Relaxed structures: In4NAs3

In In4NAs3, every As atom was replaced by P or Sb. Each began in the structure of In4NAs3, and the atoms and the lattice relaxed within its symmetry.

In4NP3 (Cm), relaxed in r2SCAN:
{"group": "Cm", "cell": {"a": 13.324, "b": 4.014, "c": 6.958, "beta": 100.47}, "sites": [["In", "2a", 0.1923, 0.5, 0.5305], ["In", "2a", 0.1986, 0, 0.097], ["In", "2a", 0.414, 0.5, 0.3061], ["In", "2a", 0.4448, 0, 0.8128], ["N", "2a", 0.2477, 0.5, 0.2493], ["P", "2a", 0.0048, 0, 0.0164], ["P", "2a", 0.2511, 0, 0.7513], ["P", "2a", 0.4968, 0, 0.4865]]}

In4NP3 (Cm), relaxed in PBEsol:
{"group": "Cm", "cell": {"a": 13.271, "b": 3.994, "c": 6.929, "beta": 100.46}, "sites": [["In", "2a", 0.0552, 0.5, 0.1874], ["In", "2a", 0.0863, 0, 0.6937], ["In", "2a", 0.3014, 0.5, 0.9029], ["In", "2a", 0.3075, 0, 0.4696], ["N", "2a", 0.2526, 0, 0.7512], ["P", "2a", 0.0028, 0.5, 0.5137], ["P", "2a", 0.2489, 0.5, 0.2484], ["P", "2a", 0.4953, 0.5, 0.983]]}

In4NSb3 (Cm), relaxed in r2SCAN:
{"group": "Cm", "cell": {"a": 14.43, "b": 4.33, "c": 7.615, "beta": 100.64}, "sites": [["In", "2a", 0.1981, 0.5, 0.5091], ["In", "2a", 0.2049, 0, 0.1219], ["In", "2a", 0.3992, 0.5, 0.3016], ["In", "2a", 0.4481, 0, 0.8086], ["N", "2a", 0.2466, 0.5, 0.2511], ["Sb", "2a", 0.0055, 0, 0.0268], ["Sb", "2a", 0.2501, 0, 0.7529], ["Sb", "2a", 0.4974, 0, 0.478]]}

In4NP3 (Cm), held on the lattice of In4NAs3, relaxed in r2SCAN:
{"group": "Cm", "cell": {"a": 13.67, "b": 4.115, "c": 7.15, "beta": 100.6}, "sites": [["In", "2a", 0.1928, 0.5, 0.5298], ["In", "2a", 0.1977, 0, 0.0965], ["In", "2a", 0.4145, 0.5, 0.307], ["In", "2a", 0.4444, 0, 0.8123], ["N", "2a", 0.2489, 0.5, 0.252], ["P", "2a", 0.0037, 0, 0.0153], ["P", "2a", 0.2516, 0, 0.7498], ["P", "2a", 0.4964, 0, 0.4873]]}

In4NP3 (Cm), held on the lattice of In4NAs3, relaxed in PBEsol:
{"group": "Cm", "cell": {"a": 13.64, "b": 4.091, "c": 7.125, "beta": 100.54}, "sites": [["In", "2a", 0.1929, 0.5, 0.5296], ["In", "2a", 0.1977, 0, 0.0966], ["In", "2a", 0.4142, 0.5, 0.307], ["In", "2a", 0.4443, 0, 0.812], ["N", "2a", 0.2488, 0.5, 0.2515], ["P", "2a", 0.0037, 0, 0.0159], ["P", "2a", 0.2517, 0, 0.75], ["P", "2a", 0.4968, 0, 0.4873]]}
